FeCo2Pt3Ni2 (P4mm)

The starting structure is that of NiPt (P4/mmm), with 1/4 of the Pt replaced by Fe and 1/2 of the Ni replaced by Co in one ordered arrangement.

GPAW relaxed the cell in PBEsol, with GPAW's PBE PAW data sets, plane waves to 650 eV, Gaussian smearing of 0.1 eV. That geometry also served for r2SCAN (VASP). A copy was also relaxed with the machine-learned potential MACE-MPA-0 and RPBE (VASP).

Computing times, on virtual CPUs of a shared server
Method | k-points | One run
PBEsol (GPAW) | 14×14×3 | 5.5 min on 8 CPUs
RPBE (VASP) | 14×14×3 | not given
r2SCAN (VASP) | 14×14×3 | not given
MACE-MPA-0 | n/a | under 1 s on 1 CPU
One run is the wall time to compute the 8-atom cell from scratch, at fixed geometry with those k-points, plus any analysis of its bands, orbitals and charges, which differs between methods.

The density of states is a broadened average over interpolated bands, and can be 20% or more from the value at the Fermi level itself. The spins were started parallel, and another order may lie lower.

Property | Method and value
Formation energy (eV/atom) | PBEsol gives −0.045, MACE-MPA-0 gives −0.076, RPBE gives −0.082
Spin moment per atom (μB) | PBEsol gives 1.06, r2SCAN gives 1.18, RPBE gives 1.12
Volume per atom (Å³) | PBEsol gives 12.47, MACE-MPA-0 gives 13.04, RPBE gives 13.29
Bulk modulus (GPa) | MACE-MPA-0 gives 213
Density of states at E_F (states/eV per atom) | PBEsol gives 1.25, r2SCAN gives 0.87, RPBE gives 1.25

It has no band gap in PBEsol, and the states at the Fermi level are mainly Ni d, Co d and Pt d. The force field EAM has no result, as it relaxes the crystal to another structure.

At 0 K, MACE-MPA-0 finds no imaginary vibration at the zone centre.

The crystal is tetragonal (P4mm). Its primitive cell in extended XYZ format, in Å:
8
Lattice="2.6616 0 0 0 2.6616 0 0 0 14.0853" pbc="T T T"
Fe 0 0 7.055
Co 1.331 1.331 8.599
Co 1.331 1.331 12.273
Ni 1.331 1.331 1.829
Ni 1.331 1.331 5.467
Pt 0 0 14.084
Pt 0 0 3.632
Pt 0 0 10.445